YZrCu2 (Amm2)

YZrCu2 was derived from YZrPd2 (Amm2) by replacing Pd by Cu.

Method
The geometry is from r2SCAN (500 eV cutoff) under symmetry constraints. Values from the hybrid HSE06 follow a separate relaxation.

Computing times, on virtual CPUs of a shared AMD EPYC server
Method | k-points | One run
r2SCAN | 8×11×11 | 82 s on 1 CPU
r2SCAN+SOC | 8×11×11 | 2.6 min on 2 CPUs
HSE06 | 7×9×9 | 94 s on 4 CPUs
HISS | 7×9×9 | 98 s on 4 CPUs
One run is the wall time to compute the 4-atom cell from scratch, at fixed geometry with those k-points, plus any analysis of its bands, orbitals and charges, which differs between methods.

A machine-learned potential finds that this structure, once disturbed, distorts and gains at least 7 meV per atom. The plasma energy is the unscreened one, from the bands' slopes on the Fermi surface, which was sampled on a fine grid of its own, and not on the k-mesh. It is not the plasmon's energy, which is shifted by transitions between bands. Among metals that have been measured, Drude fits to optical data mostly come within 10% of such values for simple and noble metals. They are up to about 40% lower for transition metals and their compounds, and lower still for strongly correlated ones. The mean over directions is a root mean square. The product ρλ of resistivity and mean free path follows from the Fermi surface alone, which was sampled on a fine grid of its own, and not on the k-mesh. It assumes one mean free path λ for all electrons, and gives neither ρ nor λ by itself. The smaller it is, the less resistivity a thin film's or wire's surfaces add. As a guide to real films it is rough: among metals that have been measured, fits to resistivity against thickness match it for some, and are larger for most, at times tenfold. The mean over directions is a harmonic one. HSE06 tends to make a metal's bands too wide and its moments too large, so a GGA is often nearer to measurement.

Properties
Property | Method and value
Formation energy (eV/atom) | r2SCAN gives −0.134, HSE06 gives −0.086
Volume per atom (Å³) | r2SCAN gives 19.32, HSE06 gives 19.60
Drude plasma energy (mean over directions), in eV | r2SCAN gives 2.62
Resistivity times mean free path, ρλ (mean over directions), in 10⁻¹⁶ Ω m² | r2SCAN gives 18.3

It has no band gap in r2SCAN, and the states at the Fermi level are mainly Zr d and Y d. It has none in HSE06 or HISS either.

Stability
At 0 K, PBEsol in a DFT program finds almost no stiffness against one strain.

Structure
The crystal is orthorhombic (Amm2). Its primitive cell in extended XYZ format, in Å:
4
Lattice="4.2547 0 0 0 1.7278 5.2569 0 -1.7278 5.2569" pbc="T T T"
Y 0 0 0.057
Zr 2.127 0 7.577
Cu 0 0 2.951
Cu 2.127 0 4.478